BaPbZrNbO6 (Pmm2)

BaPbZrNbO6 was modelled from Pb2ZrTiO6 (Cm; itself made from PbZrO3 by substitution) by replacing 50% of the Pb by Ba in an ordered pattern, then replacing Ti by Nb.

We optimised the atoms and lattice with plane-wave PBEsol in VASP, keeping the symmetry. For comparison we relaxed it with the machine-learned potential SevenNet-l3i5.

Computing times, on virtual CPUs of a shared server
Method | k-points | One run
PBEsol (VASP) | 5×5×7 | not given
r2SCAN (GPAW) | 5×5×7 | 7.7 min on 8 CPUs
SevenNet-l3i5 | n/a | under 1 s on 1 CPU
One run is the wall time to compute the 10-atom cell from scratch, at fixed geometry with those k-points, plus any analysis of its bands, orbitals and charges, which differs between methods.

The density of states is a broadened average over interpolated bands, and can be 20% or more from the value at the Fermi level itself.

Method | Formation energy (eV/atom) | Volume per atom (Å³) | Density of states at E_F (states/eV per atom)
PBEsol | −2.748 | 13.96 | 0.29
SevenNet-l3i5 | −2.558 | 14.73 | n/a

It has no band gap in PBEsol, and the states at the Fermi level are mainly Nb d.

At 0 K, SevenNet-l3i5 finds it unstable, with imaginary vibration at the zone centre (down to 66i cm⁻¹).

The crystal is orthorhombic, Pmm2 (No. 25), with a = 5.781 Å, b = 5.873 Å, c = 4.112 Å. Its sites are O 1a (0, 0, 0.031), 4i (0.245, 0.244, 0.538), 1d (1/2, 1/2, 0.025); Nb 1a (0, 0, 0.524); Zr 1d (1/2, 1/2, 0.521); Ba 1c (1/2, 0, 0.025); Pb 1b (0, 1/2, 0.937).